Sc2CoAl3 (P63/mmc)

The starting structure is a calculated one from the Open Quantum Materials Database.

r2SCAN: meta-GGA DFT (our DFT code), gave the structure
HSE06: hybrid DFT (our DFT code), at the r2SCAN geometry
PBEsol: plane-wave DFT (our DFT code), relaxed for itself
MACE-MPA-0: machine-learned potential, relaxed for itself

Computing times, on virtual CPUs of a shared AMD EPYC server
Method | k-points | One run
r2SCAN (our DFT code) | 7×7×4 | 39 s on 1 CPU
r2SCAN (VASP) | 7×7×4 | not given
PBEsol (our DFT code) | 7×7×4 | 22 s on 1 CPU
r2SCAN (our DFT code, second run) | 7×7×4 | 39 s on 1 CPU
HSE06 (our DFT code) | 7×7×4 | 56 s on 6 CPUs
MACE-MPA-0 | n/a | under 1 s on 1 CPU
One run is the wall time to compute the 12-atom cell from scratch, at fixed geometry with those k-points, plus any analysis of its bands, orbitals and charges, which differs between methods.

The properties listed below are for a state with no moment on Co. HSE06 tends to make a metal's bands too wide and its moments too large, so a GGA is often nearer to measurement. The density of states is a broadened average over interpolated bands, and can be 20% or more from the value at the Fermi level itself.

data_Sc2CoAl3
_symmetry_space_group_name_H-M 'P63/mmc'
_symmetry_Int_Tables_number 194
_cell_length_a 5.262
_cell_length_b 5.262
_cell_length_c 8.234
_cell_angle_alpha 90
_cell_angle_beta 90
_cell_angle_gamma 120
loop_
_atom_site_label
_atom_site_fract_x
_atom_site_fract_y
_atom_site_fract_z
Al1 0.3279 0.164 0.25
Sc1 0.3333 0.6667 0.0554
Co1 0 0 0

Property | r2SCAN | HSE06 | PBEsol | MACE-MPA-0
Formation energy (eV/atom) | −0.552 | n/a | −0.547 | −0.555
Volume per atom (Å³) | 16.45 | n/a | 16.22 | 16.62
Bulk modulus (GPa) | n/a | n/a | 111 | 109
Density of states within 0.4 eV of E_F (states/eV per atom) | 0.63 | 0.37 | 0.75 | n/a
Shear modulus (GPa) | n/a | n/a | 81 | 64
Debye temperature from elasticity (K) | n/a | n/a | 592 | 530
Highest phonon at Γ (cm⁻¹) | n/a | n/a | 475 | 427

It has no band gap in r2SCAN, and the states at the Fermi level are mainly Sc d and Co d. It has none in HSE06 either.

At 0 K, PBEsol finds no imaginary vibration at the zone centre.